Relaxed structures: GaS

In a sheet of GaS, one Ga atom in 18 was replaced by Fe, In or Sn. All runs used one cell of 36 atoms, in which the atoms and the in-plane lattice relaxed.

Fe substituting for Ga in a sheet of GaS, 1 in 18, spin-polarized, relaxed in PBE (GPAW):
36
Lattice="10.9541 0 0 -5.4771 9.4865 0 0 0 17.596" pbc="T T F"
S 0 2.139 6.506
S 3.654 2.11 6.473
S 7.3 2.11 6.473
S -1.826 5.27 6.469
S 1.826 5.27 6.469
S 5.477 5.267 6.473
S -3.625 8.417 6.506
S 0 8.433 6.469
S 3.625 8.417 6.506
Fe 0 0 7.264
Ga 3.674 0.014 7.585
Ga 7.28 0.014 7.585
Ga 1.849 3.175 7.585
Ga 5.477 3.162 7.57
Ga 9.105 3.175 7.585
Ga 0 6.324 7.565
Ga 3.652 6.298 7.585
Ga 7.302 6.298 7.585
Ga 0 0 9.841
Ga 0 6.324 10.049
Ga -1.819 3.163 10.063
Ga 1.819 3.163 10.063
Ga 5.477 3.162 10.052
Ga -3.647 6.33 10.063
Ga 3.647 6.33 10.063
Ga -1.828 9.48 10.063
Ga 1.828 9.48 10.063
S 0 2.081 11.098
S 3.653 2.109 11.14
S 7.301 2.109 11.14
S -1.822 5.272 11.147
S 1.822 5.272 11.147
S 5.477 5.269 11.14
S -3.675 8.446 11.098
S 0 8.428 11.147
S 3.675 8.446 11.098

In substituting for Ga in a sheet of GaS, 1 in 18, relaxed in PBE (GPAW):
36
Lattice="10.9786 0 0 -5.4893 9.5078 0 0 0 17.596" pbc="T T F"
S 0 2.224 6.375
S -3.563 8.396 6.375
S 3.563 8.396 6.375
S 3.655 2.11 6.483
S 7.324 2.11 6.483
S -1.831 5.281 6.476
S 1.831 5.281 6.476
S 5.489 5.287 6.483
S 0 8.453 6.476
In 0 0 7.571
Ga -1.815 3.177 7.551
Ga 1.815 3.177 7.551
Ga 5.489 3.169 7.558
Ga -3.646 6.347 7.551
Ga 0 6.339 7.558
Ga 3.646 6.347 7.551
Ga -1.831 9.492 7.551
Ga 1.831 9.492 7.551
Ga -1.818 3.162 10.037
Ga 1.818 3.162 10.037
Ga 5.489 3.169 10.032
Ga 0 6.339 10.034
Ga -3.66 6.352 10.037
Ga 3.66 6.352 10.037
Ga -1.842 9.501 10.037
Ga 1.842 9.501 10.037
Ga 0 0 10.184
S 3.657 2.111 11.115
S 7.322 2.111 11.115
S -1.832 5.281 11.116
S 1.832 5.281 11.116
S 5.489 5.285 11.115
S 0 8.454 11.116
S 0 2.143 11.189
S -3.634 8.436 11.189
S 3.634 8.436 11.189

Sn substituting for Ga in a sheet of GaS, 1 in 18, spin-polarized, relaxed in PBE (GPAW):
36
Lattice="11.0345 0 0 -5.5172 9.5561 0 0 0 17.596" pbc="T T F"
S 0 2.326 6.329
S -3.503 8.393 6.329
S 3.503 8.393 6.329
S 3.671 2.12 6.495
S 7.363 2.12 6.495
S -1.839 5.309 6.483
S 1.839 5.309 6.483
S 5.517 5.317 6.495
S 0 8.495 6.483
Sn 0 0 7.437
Ga -1.832 3.206 7.559
Ga 1.832 3.206 7.559
Ga 5.517 3.185 7.559
Ga -3.657 6.367 7.559
Ga 0 6.371 7.561
Ga 3.657 6.367 7.559
Ga -1.825 9.54 7.559
Ga 1.825 9.54 7.559
Ga -1.822 3.181 10.048
Ga 1.822 3.181 10.048
Ga 5.517 3.185 10.034
Ga -3.674 6.388 10.048
Ga 0 6.371 10.039
Ga 3.674 6.388 10.048
Ga -1.852 9.544 10.048
Ga 1.852 9.544 10.048
Ga 0 0 10.252
S 3.675 2.122 11.105
S 7.36 2.122 11.105
S -1.841 5.308 11.109
S 1.841 5.308 11.109
S 5.517 5.313 11.105
S 0 8.496 11.109
S 0 2.2 11.214
S -3.612 8.456 11.214
S 3.612 8.456 11.214
